Orthorhombic VZrTi2Si8 from first principles

VZrTi2Si8 was derived from HfZrTi2Si8 (Amm2; itself made from TiSi2 by substitution) by replacing Hf by V.

Structure relaxed by r2SCAN in our DFT code. Relaxed separately: PBEsol (our DFT code) and the machine-learned potential PET-MAD-S 1.6.

Computing times, on virtual CPUs of a shared Intel Xeon (Granite Rapids) server
Method | k-points | One run
r2SCAN (our DFT code) | 9×5×9 | 2.6 min on 2 CPUs
r2SCAN (VASP) | 9×5×9 | not given
PBEsol (our DFT code) | 9×5×9 | 2.1 min on 1 CPU
r2SCAN+SOC (our DFT code) | 9×5×9 | 12 min on 2 CPUs
PET-MAD-S 1.6 | n/a | under 1 s on 1 CPU
One run is the wall time to compute the 12-atom cell from scratch, at fixed geometry with those k-points, plus any analysis of its bands, orbitals and charges, which differs between methods.

The density of states is a broadened average over interpolated bands, and can be 20% or more from the value at the Fermi level itself.

The crystal is orthorhombic (Amm2). Its primitive cell in POSCAR format:
VZrTi2Si8
1.0
0 -3.5459 0
7.1386 0.0001 0
0 1.7729 6.8773
Si Ti Zr V
8 2 1 1
Direct
0.5543 0.2668 0.1086
0.4313 0.5 0.8626
0.2527 0.2551 0.5053
0.749 0.5 0.4979
0.5543 0.7332 0.1086
0.442 0 0.8841
0.2527 0.7449 0.5053
0.7566 0 0.5132
0.8964 0.253 0.7928
0.8964 0.747 0.7928
0.1031 0 0.2061
0.1114 0.5 0.2227

Method | Formation energy (eV/atom) | Volume per atom (Å³) | Bulk modulus (GPa) | Density of states within 0.4 eV of E_F (states/eV per atom)
r2SCAN | −0.477 | 14.51 | n/a | 0.35
PBEsol | −0.597 | 14.23 | n/a | 0.38
PET-MAD-S 1.6 | −0.490 | 14.41 | 131 | n/a

It has no band gap in r2SCAN, and the states at the Fermi level are mainly Ti d and V d.

At 0 K, PET-MAD-S 1.6 finds no imaginary vibration in a supercell of 24 atoms.